Relaxed structures: Pb4Sn3S4Se3

One point defect at a time was put into Pb4Sn3S4Se3: S vacancy (site 4 of 4); Se vacancy (site 2 of 3); Sn vacancy (site 3 of 3). The perfect cell has 42 atoms. Its lattice was held, and the atoms relaxed.

Pb4Sn3S4Se3 (Cm), relaxed in HSE06:
{"group": "Cm", "cell": {"a": 7.324, "b": 4.228, "c": 24.469, "beta": 95.73}, "sites": [["Pb", "2a", 0.044, 0.5, 0.7213], ["Pb", "2a", 0.258, 0, 0.8628], ["Pb", "2a", 0.4007, 0, 0.2906], ["Pb", "2a", 0.472, 0.5, 0.0044], ["S", "2a", 0.1151, 0.5, 0.9336], ["S", "2a", 0.2579, 0.5, 0.3617], ["S", "2a", 0.3291, 0, 0.0756], ["S", "2a", 0.4012, 0.5, 0.7918], ["Se", "2a", 0.0419, 0, 0.2143], ["Se", "2a", 0.1853, 0, 0.6446], ["Se", "2a", 0.4706, 0, 0.5005], ["Sn", "2a", 0.1125, 0, 0.4282], ["Sn", "2a", 0.1848, 0.5, 0.1421], ["Sn", "2a", 0.3275, 0.5, 0.5728]]}

Pb4Sn3S4Se3 (Cm), relaxed in r2SCAN:
{"group": "Cm", "cell": {"a": 7.338, "b": 4.237, "c": 24.371, "beta": 95.76}, "sites": [["Pb", "2a", 0.0105, 0.5, 0.7094], ["Pb", "2a", 0.1532, 0.5, 0.1372], ["Pb", "2a", 0.3672, 0, 0.2787], ["Pb", "2a", 0.4391, 0.5, 0.9956], ["S", "2a", 0.0101, 0, 0.2081], ["S", "2a", 0.082, 0.5, 0.9242], ["S", "2a", 0.1533, 0, 0.6381], ["S", "2a", 0.2961, 0, 0.0663], ["Se", "2a", 0.226, 0.5, 0.3555], ["Se", "2a", 0.3693, 0.5, 0.7857], ["Se", "2a", 0.4407, 0, 0.4996], ["Sn", "2a", 0.0837, 0, 0.4273], ["Sn", "2a", 0.2264, 0, 0.8579], ["Sn", "2a", 0.2986, 0.5, 0.5719]]}

A neutral S vacancy (site 4 of 4) in Pb4Sn3S4Se3 (Cm), 42-atom cell, relaxed in HSE06:
41
Lattice="7.3238 0 0.0013 3.6619 -6.3426 0.0007 -1.2163 2.1142 -24.3472" pbc="T T T"
S 1.45 -2.12 -22.635
S 5.104 -0.01 -22.635
Pb 7.448 -4.22 -21.114
Pb 3.94 -2.215 -21.149
Pb 0.261 0.088 -21.115
S 2.665 -4.239 -19.281
S 6.331 -2.123 -19.28
S 2.649 0.022 -19.266
Pb 5.103 -4.23 -17.696
Pb 1.443 -2.11 -17.684
Pb 5.098 0 -17.683
Se 7.564 -4.228 -15.677
Se 3.871 -2.097 -15.666
Se 0.209 -0.018 -15.679
Sn 2.646 -4.233 -14.047
Sn 6.334 -2.104 -14.046
Sn 2.672 -0.019 -14.045
Se 5.101 -4.228 -12.113
Se 1.441 -2.114 -12.147
Se 5.101 -0.001 -12.147
Sn 7.531 -4.237 -10.5
Sn 3.891 -2.133 -10.5
Sn 0.232 0.006 -10.501
S 2.672 -4.226 -8.716
S 6.313 -2.124 -8.715
S 2.65 0.016 -8.713
Pb 5.102 -4.232 -7.134
Pb 1.432 -2.117 -7.131
Pb 5.107 0.004 -7.13
Se 7.545 -4.237 -5.109
Se 3.865 -2.09 -5.1
Se 0.223 -0.007 -5.11
Sn 2.643 -4.226 -3.467
Sn 6.327 -2.099 -3.467
Sn 2.668 -0.016 -3.495
S 5.072 -4.181 -1.659
S 1.422 -2.146 -1.699
S 5.135 -0.002 -1.699
Pb 3.882 -6.327 -0.091
Pb 7.525 -4.224 -0.091
Pb 3.88 -2.117 -0.108

A neutral S vacancy (site 4 of 4) in Pb4Sn3S4Se3 (Cm), 42-atom cell, relaxed in PBEsol:
41
Lattice="7.2495 0 0.0013 3.6247 -6.2782 0.0006 -1.204 2.0927 -23.9333" pbc="T T T"
S 1.429 -2.092 -22.348
S 5.05 -0.002 -22.347
Pb 7.418 -4.183 -20.714
Pb 3.861 -2.123 -20.715
Pb 0.241 0.044 -20.715
S 2.598 -4.187 -19.022
S 6.279 -2.062 -19.022
S 2.652 -0.031 -19.028
Pb 5.048 -4.18 -17.337
Pb 1.423 -2.09 -17.296
Pb 5.05 0.003 -17.295
Se 7.456 -4.184 -15.458
Se 3.849 -2.104 -15.461
Se 0.221 0.01 -15.459
Sn 2.625 -4.186 -13.729
Sn 6.263 -2.086 -13.728
Sn 2.636 -0.004 -13.729
Se 5.05 -4.186 -11.987
Se 1.425 -2.093 -11.979
Se 5.05 0 -11.978
Sn 7.458 -4.19 -10.246
Sn 3.842 -2.094 -10.246
Sn 0.224 0.004 -10.248
S 2.635 -4.184 -8.648
S 6.255 -2.094 -8.647
S 2.632 0.001 -8.637
Pb 5.048 -4.184 -6.937
Pb 1.415 -2.1 -6.94
Pb 5.059 0.004 -6.94
Se 7.46 -4.198 -5.077
Se 3.831 -2.077 -5.078
Se 0.229 -0.001 -5.079
Sn 2.631 -4.188 -3.36
Sn 6.259 -2.094 -3.36
Sn 2.638 -0.011 -3.337
S 5.028 -4.151 -1.737
S 1.405 -2.124 -1.746
S 5.084 0 -1.745
Pb 3.82 -2.059 -0.05
Pb 7.435 -4.235 -0.048
Pb 0.271 0 -0.049

A neutral S vacancy (site 4 of 4) in Pb4Sn3S4Se3 (Cm), 42-atom cell, relaxed in r2SCAN:
41
Lattice="7.3381 0 0.0013 3.6691 -6.355 0.0007 -1.2187 2.1183 -24.2478" pbc="T T T"
S 1.451 -2.119 -22.555
S 5.111 -0.006 -22.554
Pb 3.946 -2.215 -21.066
Pb 7.462 -4.228 -21.034
Pb 0.262 0.088 -21.036
S 2.658 -4.244 -19.217
S 6.346 -2.114 -19.216
S 2.658 0.016 -19.203
Pb 5.114 -4.239 -17.621
Pb 1.446 -2.115 -17.607
Pb 5.108 -0.001 -17.607
Se 7.572 -4.233 -15.619
Se 3.881 -2.105 -15.609
Se 0.21 -0.01 -15.62
Sn 2.655 -4.246 -13.983
Sn 6.348 -2.113 -13.982
Sn 2.679 -0.023 -13.98
Se 5.111 -4.235 -12.072
Se 1.443 -2.116 -12.1
Se 5.109 0.001 -12.1
Sn 0.237 -0.001 -10.451
Sn 7.549 -4.253 -10.45
Sn 3.902 -2.142 -10.449
S 2.675 -4.231 -8.689
S 6.323 -2.124 -8.689
S 2.654 0.018 -8.686
Pb 5.114 -4.242 -7.093
Pb 1.436 -2.126 -7.092
Pb 5.12 0.001 -7.091
Se 7.557 -4.244 -5.087
Se 3.871 -2.09 -5.08
Se 0.224 -0.004 -5.088
Sn 2.676 -0.022 -3.468
Sn 2.651 -4.239 -3.441
Sn 6.342 -2.109 -3.441
S 5.075 -4.177 -1.657
S 1.419 -2.152 -1.698
S 5.149 0.002 -1.698
Pb 3.909 -6.34 -0.08
Pb 7.531 -4.249 -0.079
Pb 3.879 -2.105 -0.095

A neutral Se vacancy (site 2 of 3) in Pb4Sn3S4Se3 (Cm), 42-atom cell, relaxed in HSE06:
41
Lattice="7.3238 0 0.0013 3.6619 -6.3426 0.0007 -1.2163 2.1142 -24.3472" pbc="T T T"
S 5.117 -4.253 -22.716
S 1.41 -2.114 -22.658
S 5.119 0.027 -22.657
Pb 7.548 -4.224 -21.032
Pb 3.877 -2.104 -21.032
Pb 0.215 -0.001 -21.034
S 2.6 -4.209 -19.245
S 6.337 -2.052 -19.244
S 2.709 -0.083 -19.247
Pb 1.44 -2.116 -17.645
Pb 5.104 -0.001 -17.644
Pb 5.103 -4.229 -17.535
Se 7.492 -4.226 -15.678
Se 3.911 -2.165 -15.698
Se 0.243 0.046 -15.68
Sn 3.112 -4.228 -14
Sn 6.096 -2.505 -13.999
Sn 2.431 0.398 -13.995
Se 1.439 -2.116 -12.03
Se 5.103 -0.001 -12.029
Sn 7.612 -4.229 -10.544
Sn 3.848 -2.058 -10.547
Sn 0.184 -0.06 -10.545
S 9.598 -4.229 -8.82
S 6.515 -1.78 -8.821
S 2.856 -0.339 -8.831
Pb 1.44 -2.113 -7.183
Pb 5.099 -0.001 -7.183
Pb 5.102 -4.231 -6.933
Se 7.429 -4.223 -5.164
Se 3.946 -2.23 -5.173
Se 0.269 0.1 -5.165
Sn 2.73 -4.232 -3.473
Sn 6.288 -2.178 -3.473
Sn 2.622 0.063 -3.456
S 5.11 -4.247 -1.898
S 1.441 -2.101 -1.724
S 5.087 0.004 -1.724
Pb 7.596 -4.235 -0.115
Pb 3.838 -2.044 -0.115
Pb 0.195 -0.051 -0.116

A neutral Se vacancy (site 2 of 3) in Pb4Sn3S4Se3 (Cm), 42-atom cell, relaxed in PBEsol:
41
Lattice="7.2495 0 0.0013 3.6247 -6.2782 0.0006 -1.204 2.0927 -23.9333" pbc="T T T"
S 5.053 -4.187 -22.335
S 1.426 -2.096 -22.334
S 5.055 -0.001 -22.333
Pb 7.47 -4.187 -20.621
Pb 3.844 -2.094 -20.622
Pb 0.219 -0.003 -20.623
S 2.642 -4.185 -18.908
S 6.255 -2.099 -18.908
S 2.634 0.001 -18.902
Pb 1.428 -2.099 -17.263
Pb 5.055 -0.005 -17.262
Pb 5.055 -4.194 -17.142
Se 7.538 -4.185 -15.326
Se 3.81 -2.037 -15.327
Se 0.181 -0.062 -15.328
Sn 2.833 -4.192 -13.648
Sn 6.164 -2.269 -13.647
Sn 2.539 0.163 -13.637
Se 1.426 -2.093 -11.99
Se 5.05 -0.001 -11.99
Sn 7.493 -4.183 -10.335
Sn 3.823 -2.061 -10.33
Sn 0.2 -0.023 -10.336
S 2.459 -4.187 -8.757
S 6.346 -1.943 -8.757
S 2.719 -0.15 -8.768
Pb 5.042 -4.174 -6.982
Pb 1.421 -2.087 -6.988
Pb 5.046 0.005 -6.987
Se 7.417 -4.183 -5.169
Se 3.868 -2.141 -5.173
Se 0.237 0.043 -5.17
Sn 2.626 -4.179 -3.404
Sn 6.254 -2.085 -3.403
Sn 2.623 0.015 -3.402
S 5.05 -4.189 -1.843
S 1.427 -2.093 -1.827
S 5.046 -0.004 -1.827
Pb 7.467 -4.183 -0.093
Pb 3.833 -2.081 -0.094
Pb 0.211 -0.001 -0.094

A neutral Se vacancy (site 2 of 3) in Pb4Sn3S4Se3 (Cm), 42-atom cell, relaxed in r2SCAN:
41
Lattice="7.3381 0 0.0013 3.6691 -6.355 0.0007 -1.2187 2.1183 -24.2478" pbc="T T T"
S 5.125 -4.257 -22.622
S 1.418 -2.119 -22.572
S 5.127 0.022 -22.571
Pb 7.559 -4.233 -20.942
Pb 3.886 -2.112 -20.947
Pb 0.218 0.002 -20.943
S 2.608 -4.22 -19.162
S 6.351 -2.06 -19.161
S 2.711 -0.077 -19.162
Pb 1.443 -2.12 -17.557
Pb 5.114 0 -17.556
Pb 5.113 -4.238 -17.468
Se 7.511 -4.235 -15.606
Se 3.916 -2.165 -15.623
Se 0.242 0.042 -15.607
Sn 3.126 -4.237 -13.923
Sn 6.105 -2.517 -13.922
Sn 2.432 0.405 -13.916
Se 1.443 -2.12 -11.99
Se 5.113 -0.001 -11.99
Sn 7.624 -4.237 -10.504
Sn 3.858 -2.065 -10.507
Sn 0.186 -0.058 -10.505
S 9.618 -4.237 -8.785
S 6.527 -1.785 -8.785
S 2.861 -0.339 -8.795
Pb 1.443 -2.117 -7.138
Pb 5.108 -0.001 -7.137
Pb 5.112 -4.239 -6.951
Se 7.44 -4.231 -5.151
Se 3.956 -2.237 -5.16
Se 0.271 0.103 -5.152
Sn 2.723 -4.238 -3.464
Sn 6.305 -2.171 -3.464
Sn 2.631 0.057 -3.449
S 5.119 -4.253 -1.887
S 1.443 -2.108 -1.734
S 5.099 0.003 -1.734
Pb 7.603 -4.239 -0.118
Pb 3.852 -2.058 -0.12
Pb 0.196 -0.042 -0.12

A neutral Sn vacancy (site 3 of 3) in Pb4Sn3S4Se3 (Cm), 42-atom cell, relaxed in HSE06:
41
Lattice="7.3238 0 0.0013 3.6619 -6.3426 0.0007 -1.2163 2.1142 -24.3472" pbc="T T T"
Pb 2.663 -4.229 -24.336
S 5.02 -4.256 -22.736
S 1.488 -2.194 -22.719
S 5.169 0.059 -22.736
Pb 7.572 -4.218 -20.929
Pb 3.859 -2.133 -20.93
Pb 0.198 0.039 -20.941
S 2.656 -4.218 -19.398
S 6.331 -2.146 -19.199
S 2.686 -0.022 -19.2
Pb 5.129 -4.176 -17.479
Pb 1.437 -2.107 -17.457
Pb 5.043 0.003 -17.479
Se 7.439 -4.241 -15.697
Se 3.944 -2.03 -15.698
Se 0.283 -0.11 -15.591
Sn 6.32 -2.074 -14.046
Sn 2.627 0.023 -14.047
Se 5.04 -4.365 -12.045
Se 1.327 -1.919 -12.021
Se 5.25 -0.015 -12.045
Sn 7.484 -4.222 -10.576
Sn 3.904 -2.06 -10.576
Sn 0.208 0.019 -10.465
S 6.468 -1.851 -8.959
S 2.359 0.004 -8.959
S 2.825 -4.514 -8.896
Pb 5.062 -4.294 -7.128
Pb 1.411 -2.067 -7.136
Pb 5.176 0.001 -7.128
Se 0.229 -0.02 -5.489
Se 7.568 -4.236 -5.173
Se 3.873 -2.141 -5.174
Sn 2.6 -4.127 -3.453
Sn 6.261 -2.215 -3.425
Sn 2.776 0.001 -3.426
S 5.204 -4.115 -1.851
S 1.517 -2.252 -1.851
S 4.95 -0.034 -1.851
Pb 7.543 -4.228 -0.072
Pb 3.877 -2.116 -0.072

A neutral Sn vacancy (site 3 of 3) in Pb4Sn3S4Se3 (Cm), 42-atom cell, relaxed in PBEsol:
41
Lattice="7.2495 0 0.0013 3.6247 -6.2782 0.0006 -1.204 2.0927 -23.9333" pbc="T T T"
S 5.03 -4.188 -22.362
S 5.065 0.017 -22.362
S 1.437 -2.111 -22.346
Pb 7.488 -4.198 -20.569
Pb 3.844 -2.116 -20.569
Pb 0.222 -0.007 -20.571
S 2.635 -4.186 -19.009
S 6.274 -2.111 -18.886
S 2.643 -0.022 -18.887
Pb 5.057 -4.209 -17.147
Pb 1.445 -2.126 -17.117
Pb 5.068 -0.017 -17.147
Se 7.391 -4.208 -15.387
Se 3.899 -2.038 -15.387
Se 0.275 -0.1 -15.306
Sn 6.259 -2.134 -13.722
Sn 2.669 -0.022 -13.723
Se 5.077 -4.224 -11.939
Se 1.348 -1.96 -11.92
Se 5.069 -0.043 -11.939
Sn 7.449 -4.19 -10.363
Sn 3.854 -2.081 -10.363
Sn 0.202 0.025 -10.338
S 6.307 -1.946 -8.772
S 2.481 0.031 -8.773
S 2.69 -4.285 -8.65
Pb 5.039 -4.166 -7.019
Pb 1.427 -2.097 -7.018
Pb 5.037 0.018 -7.019
Se 0.201 0.025 -5.244
Se 7.475 -4.171 -5.143
Se 3.822 -2.094 -5.144
Sn 2.614 -4.155 -3.423
Sn 6.241 -2.101 -3.402
Sn 2.647 0.009 -3.403
S 5.072 -4.154 -1.857
S 1.427 -2.1 -1.861
S 5.009 -0.005 -1.857
Pb 7.461 -4.185 -0.067
Pb 3.841 -2.09 -0.068
Pb 0.213 0.004 -0.069

A neutral Sn vacancy (site 3 of 3) in Pb4Sn3S4Se3 (Cm), 42-atom cell, relaxed in r2SCAN:
41
Lattice="7.3381 0 0.0013 3.6691 -6.355 0.0007 -1.2187 2.1183 -24.2478" pbc="T T T"
S 5.041 -4.258 -22.645
S 1.488 -2.194 -22.625
S 5.168 0.052 -22.645
Pb 7.587 -4.237 -20.836
Pb 3.877 -2.143 -20.836
Pb 0.21 0.019 -20.837
S 2.666 -4.235 -19.296
S 6.345 -2.145 -19.118
S 2.685 -0.022 -19.118
Pb 5.135 -4.203 -17.383
Pb 1.447 -2.124 -17.362
Pb 5.072 -0.002 -17.383
Se 7.466 -4.25 -15.605
Se 3.946 -2.045 -15.605
Se 0.28 -0.104 -15.518
Sn 6.333 -2.092 -13.959
Sn 2.644 0.015 -13.959
Se 5.063 -4.334 -12.042
Se 1.34 -1.94 -12.008
Se 5.22 -0.007 -12.042
Sn 7.495 -4.221 -10.542
Sn 3.906 -2.057 -10.542
Sn 0.198 0.036 -10.442
S 2.812 -4.491 -8.852
S 6.466 -1.862 -8.937
S 2.377 0.013 -8.937
Pb 5.076 -4.284 -7.105
Pb 1.423 -2.086 -7.114
Pb 5.169 0.006 -7.105
Se 0.225 -0.012 -5.456
Se 7.585 -4.238 -5.165
Se 3.874 -2.144 -5.166
Sn 2.61 -4.143 -3.452
Sn 6.289 -2.213 -3.412
Sn 2.768 -0.01 -3.413
S 1.506 -2.231 -1.859
S 5.209 -4.135 -1.847
S 4.971 -0.036 -1.847
Pb 7.559 -4.246 -0.059
Pb 3.893 -2.126 -0.06
Pb 0.219 -0.003 -0.011
